Computed properties of Ca3MgPBiI2 (Pm)

Ca3MgPBiI2 was modelled from Ca4PAsI2 (P2/m) by replacing 25% of the Ca by Mg in an ordered pattern, then replacing As by Bi.

We optimised the atoms and lattice with plane-wave r2SCAN in our DFT code, keeping the symmetry. We then ran the hybrid HSE06 (our DFT code) on the result. For comparison we relaxed it with PBEsol (our DFT code).

Computing times, on virtual CPUs of a shared Intel Xeon server
Method | k-points | One run
r2SCAN (our DFT code) | 4×6×4 | 3.1 min on 1 CPU
PBEsol (our DFT code) | 4×6×4 | 78 s on 1 CPU
TM (VASP) | 4×6×4 | not given
r2SCAN+rVV10 (our DFT code) | 4×6×4 | 84 s on 1 CPU
HSE06 (our DFT code) | 2×4×2 | 99 s on 1 CPU
DSH (VASP) | 2×4×2 | not given
One run is the wall time to compute the 8-atom cell from scratch, at fixed geometry with those k-points, plus any analysis of its bands, orbitals and charges, which differs between methods. One run of DSH (VASP) leaves out the run for its permittivity.

Spin-orbit coupling is left out of the properties listed below, though the crystal holds Bi and I. The formation energy's elemental references include the I2 molecule and orthorhombic P.

Property | Method and value
Band gap (eV) | r2SCAN gives 0.78, HSE06 gives 1.05, PBEsol gives 0.35
Formation energy (eV/atom) | r2SCAN gives −1.373, PBEsol gives −1.209
Volume per atom (Å³) | r2SCAN gives 32.15, PBEsol gives 30.88
Bulk modulus (GPa) | PBEsol gives 29
Harmonic-mean electron mass (m_e) | r2SCAN gives 0.442
Harmonic-mean hole mass (m_e) | r2SCAN gives 0.47

In r2SCAN the gap is indirect; the valence edge is mainly Bi p; the conduction edge is mainly Ca d. The hybrid DSH in the program VASP disagrees on the band gap, giving 1.37 eV.

At 0 K, r2SCAN finds no imaginary vibration at the zone centre.

The crystal is monoclinic, Pm (No. 6), with a = 7.678 Å, b = 4.392 Å, c = 7.823 Å, β = 102.9°. Its sites are P 1b (0.514, 1/2, 0.011); Mg 1a (0.350, 0, 0.884); Ca 1a (0.731, 0, 0.201), 1b (0.229, 1/2, 0.197), 1b (0.749, 1/2, 0.775); Bi 1a (0.008, 0, 0.962); I 1b (0.955, 1/2, 0.460), 1a (0.464, 0, 0.510).